Crystal record: LuLaB8 (Pmc21)

The starting structure is that of LaB4 (P4/mbm), with half of the La replaced by Lu in one ordered arrangement.

Method
VASP relaxed the cell in PBEsol, with PBE PAW potentials (B, La, Lu_3), a 520 eV cutoff, Gaussian smearing of 0.1 eV. A copy was also relaxed with the machine-learned potential MACE-MPA-0.

Computing times, on virtual CPUs of a shared server
Method | k-points | One run
PBEsol (VASP) | 8×5×5 | 3.7 min on 8 CPUs
SCAN (VASP) | 8×5×5 | 5 min on 16 CPUs
MACE-MPA-0 | n/a | under 1 s on 1 CPU
One run is the wall time to compute the 20-atom cell from scratch, at fixed geometry with those k-points, plus any analysis of its bands, orbitals and charges, which differs between methods.

The density of states is a broadened average over interpolated bands, and can be 20% or more from the value at the Fermi level itself.

Structure
The crystal is orthorhombic (Pmc21). Its primitive cell in fractional coordinates:
a, b, c = 4.049, 7.124, 7.128 Å; α, β, γ = 90°, 90°, 90°
B 0.5 0.4165 0.4618
B 0.5 0.0656 0.5385
B 0.5 0.2028 0.3244
B 0.5 0.2799 0.6762
B 0.2033 0.7614 0.0005
B 0.7967 0.2386 0.5005
B 0.7967 0.7614 0.0005
B 0.2033 0.2386 0.5005
B 0.5 0.1661 0.0848
B 0.5 0.6608 0.4106
B 0.5 0.8339 0.5848
B 0.5 0.3392 0.9106
B 0.5 0.7201 0.1762
B 0.5 0.5835 0.9618
B 0.5 0.9344 0.0385
B 0.5 0.7972 0.8244
La 0 0.5643 0.6846
La 0 0.4357 0.1846
Lu 0 0.0682 0.818
Lu 0 0.9318 0.318

Stability
At 0 K, MACE-MPA-0 finds no imaginary vibration in a supercell of 40 atoms.

Properties
Property | PBEsol | MACE-MPA-0
Formation energy (eV/atom) | −0.579 | −0.566
Volume per atom (Å³) | 10.28 | 10.47
Bulk modulus (GPa) | n/a | 185
Density of states within 0.4 eV of E_F (states/eV per atom) | 0.12 | n/a

It has no band gap in PBEsol, and the states at the Fermi level are mainly B p and Lu d.